Relaxed structures: Hf2ZrCN2

Biaxial strain was applied to Hf2ZrCN2 in the (001) plane. Positive strain is tensile. Indices refer to the conventional cell of the ordered crystal (C2). The atoms and the rest of the lattice relaxed, so that the only stress is the imposed one.

Hf2ZrCN2 (C2), relaxed in PBE (VASP):
{"group": "C2", "cell": {"a": 5.621, "b": 9.757, "c": 5.623, "beta": 109.28}, "sites": [["C", "4c", 0.2494, 0.0016, 0.7532], ["Hf", "2a", 0, 0, 0], ["Hf", "2a", 0, 0.3363, 0], ["Hf", "2a", 0, 0.6642, 0], ["Hf", "2b", 0, 0.164, 0.5], ["N", "4c", 0.2437, 0.1661, 0.2447], ["N", "4c", 0.2494, 0.3322, 0.7553], ["Zr", "2b", 0, 0.5001, 0.5], ["Zr", "2b", 0, 0.8356, 0.5]]}

Hf2ZrCN2 (C2), -2.4% biaxial strain in the (001) plane, relaxed in PBE (VASP):
{"group": "C2", "cell": {"a": 5.486, "b": 9.523, "c": 5.692, "beta": 108.59}, "sites": [["C", "4c", 0.2497, 0.0014, 0.7533], ["Hf", "2a", 0, 0.3355, 0], ["Hf", "2a", 0, 0.665, 0], ["Hf", "2a", 0, 0.9999, 0], ["Hf", "2b", 0, 0.165, 0.5], ["N", "4c", 0.2441, 0.1659, 0.2444], ["N", "4c", 0.2497, 0.3326, 0.7556], ["Zr", "2b", 0, 0.5001, 0.5], ["Zr", "2b", 0, 0.8347, 0.5]]}

Hf2ZrCN2 (C2), -1.2% biaxial strain in the (001) plane, relaxed in PBE (VASP):
{"group": "C2", "cell": {"a": 5.553, "b": 9.64, "c": 5.656, "beta": 108.93}, "sites": [["C", "4c", 0.2496, 0.0015, 0.7533], ["Hf", "2a", 0, 0.3359, 0], ["Hf", "2a", 0, 0.6646, 0], ["Hf", "2a", 0, 0.9999, 0], ["Hf", "2b", 0, 0.1645, 0.5], ["N", "4c", 0.2439, 0.166, 0.2446], ["N", "4c", 0.2496, 0.3324, 0.7555], ["Zr", "2b", 0, 0.5001, 0.5], ["Zr", "2b", 0, 0.8352, 0.5]]}

Hf2ZrCN2 (C2), +1.2% biaxial strain in the (001) plane, relaxed in PBE (VASP):
{"group": "C2", "cell": {"a": 5.688, "b": 9.874, "c": 5.592, "beta": 109.62}, "sites": [["C", "4c", 0.2493, 0.0017, 0.7532], ["Hf", "2a", 0, 0.0001, 0], ["Hf", "2a", 0, 0.3366, 0], ["Hf", "2a", 0, 0.6638, 0], ["Hf", "2b", 0, 0.1635, 0.5], ["N", "4c", 0.2435, 0.1661, 0.245], ["N", "4c", 0.2493, 0.3321, 0.7552], ["Zr", "2b", 0, 0.5001, 0.5], ["Zr", "2b", 0, 0.8361, 0.5]]}

Hf2ZrCN2 (C2), +2.4% biaxial strain in the (001) plane, relaxed in PBE (VASP):
{"group": "C2", "cell": {"a": 5.756, "b": 9.991, "c": 5.562, "beta": 109.96}, "sites": [["C", "4c", 0.2492, 0.0018, 0.7531], ["Hf", "2a", 0, 0.0003, 0], ["Hf", "2a", 0, 0.3369, 0], ["Hf", "2a", 0, 0.6635, 0], ["Hf", "2b", 0, 0.163, 0.5], ["N", "4c", 0.2432, 0.1661, 0.2452], ["N", "4c", 0.2491, 0.332, 0.7551], ["Zr", "2b", 0, 0.5001, 0.5], ["Zr", "2b", 0, 0.8365, 0.5]]}

Hf2ZrCN2 (C2), +2.4% biaxial strain in the (001) plane, other dimensions held, relaxed in PBE (VASP):
{"group": "C2", "cell": {"a": 5.756, "b": 9.991, "c": 5.638, "beta": 109.7}, "sites": [["C", "4c", 0.2493, 0.0018, 0.7533], ["Hf", "2a", 0, 0.0003, 0], ["Hf", "2a", 0, 0.3371, 0], ["Hf", "2a", 0, 0.6633, 0], ["Hf", "2b", 0, 0.1628, 0.5], ["N", "4c", 0.2431, 0.166, 0.2449], ["N", "4c", 0.2491, 0.3321, 0.7554], ["Zr", "2b", 0, 0.5, 0.5], ["Zr", "2b", 0, 0.8367, 0.5]]}
